Tetragonal Cs2HfF4I2 from first principles

This crystal was built from Cs2HfF4Cl2 (C2/m) by replacing Cl by I.

How was it computed?
We optimised the atoms and lattice with plane-wave PBEsol in VASP, keeping the symmetry. We then ran the hybrid HSE06 (Quantum ESPRESSO) on the result. For comparison we relaxed it with the machine-learned potential PET-MAD-S 1.6.

Computing times, on virtual CPUs of a shared Intel Xeon server
Method | k-points | One run
PBEsol (VASP) | 5×5×5 | not given
r2SCAN (VASP) | 5×5×5 | not given
DD-RSH-CAM (VASP) | 3×3×3 | not given
HSE06 (Quantum ESPRESSO) | 3×3×3 | 57 min on 16 CPUs
PET-MAD-S 1.6 | n/a | under 1 s on 1 CPU
One run is the wall time to compute the 9-atom cell from scratch, at fixed geometry with those k-points, plus any analysis of its bands, orbitals and charges, which differs between methods. One run of DD-RSH-CAM (VASP) leaves out the run for its permittivity.

An atom moved by 2.0 Å as the cell relaxed, so its bonds may not be those that it was built with. The cell's proportions changed by 69% as it relaxed. Spin-orbit coupling is left out of the properties listed below, though the crystal holds I. The formation energy's elemental references include the I2 molecule.

Where are the atoms?
The crystal is tetragonal (I4/mmm). Its primitive cell in extended XYZ format, in Å:
9
Lattice="9.2538 -2.8881 -1.1685 9.2538 2.8881 -1.1685 -1.0864 0 5.673" pbc="T T T"
F 8.993 -1.499 0.196
F 8.429 1.499 3.14
F 8.429 -1.499 3.14
F 8.993 1.499 0.196
I 2.846 0 0.545
I 14.576 0 2.791
Cs 6.676 0 1.278
Cs 10.745 0 2.058
Hf 0 0 0

What is known of its stability?
At 0 K, PBEsol finds a vibration that is very soft or unstable.

What does the calculation predict?
Method | Band gap (eV) | Formation energy (eV/atom) | Volume per atom (Å³) | Bulk modulus (GPa)
PBEsol | 4.59 | −2.821 | 32.88 | 11
HSE06 | 5.63 | n/a | n/a | n/a
PET-MAD-S 1.6 | n/a | −3.037 | 33.72 | 12

In PBEsol the gap is nearly direct; the valence edge is mainly I p. Local-orbital LDA in the program SIESTA disagrees on the volume per atom, giving 29.54 Å³. The hybrid DD-RSH-CAM in the program VASP disagrees on the band gap, giving 7.57 eV.